Relaxed structures: Nb2CN

One point defect at a time was put into strained Nb2CN: C vacancy; N vacancy. The perfect cell has 36 atoms. Its lattice was held, and the atoms relaxed.

A neutral N vacancy in Nb2CN (P-3m1), under +2% of biaxial strain in the (0001) plane, 36-atom cell, relaxed in PBEsol (Quantum ESPRESSO):
{"group": "R-3m", "cell": {"a": 9.22, "c": 16.095}, "sites": [["C", "3a", 0, 0, 0], ["C", "6c", 0, 0, 0.3398], ["C", "18f", 0, 0.3333, 0], ["N", "6c", 0, 0, 0.1677], ["N", "18g", 0, 0.3362, 0.5], ["Nb", "18h", 0.1054, 0.5527, 0.0826], ["Nb", "18h", 0.1106, 0.5553, 0.7489], ["Nb", "18h", 0.1109, 0.5555, 0.4136]]}
